Relaxed structures: PdAuAgPb

In PdAuAgPb at 5 GPa, every Pd atom was replaced by Co or Ni. Each began in the structure of PdAuAgPb, and the atoms and the lattice relaxed at 5 GPa within its symmetry.

CoAuAgPb (R-3m), at 5 GPa, spin-polarized, relaxed in PBE:
{"group": "R-3m", "cell": {"a": 4.62, "c": 22.8}, "sites": [["Ag", "6c", 0, 0, 0.3751], ["Au", "6c", 0, 0, 0.2429], ["Co", "6c", 0, 0, 0.1246], ["Pb", "3a", 0, 0, 0], ["Pb", "3b", 0, 0, 0.5]]}

NiAuAgPb (R-3m), at 5 GPa, relaxed in PBE:
{"group": "R-3m", "cell": {"a": 4.634, "c": 22.595}, "sites": [["Ag", "6c", 0, 0, 0.3742], ["Au", "6c", 0, 0, 0.2404], ["Ni", "6c", 0, 0, 0.1216], ["Pb", "3a", 0, 0, 0], ["Pb", "3b", 0, 0, 0.5]]}
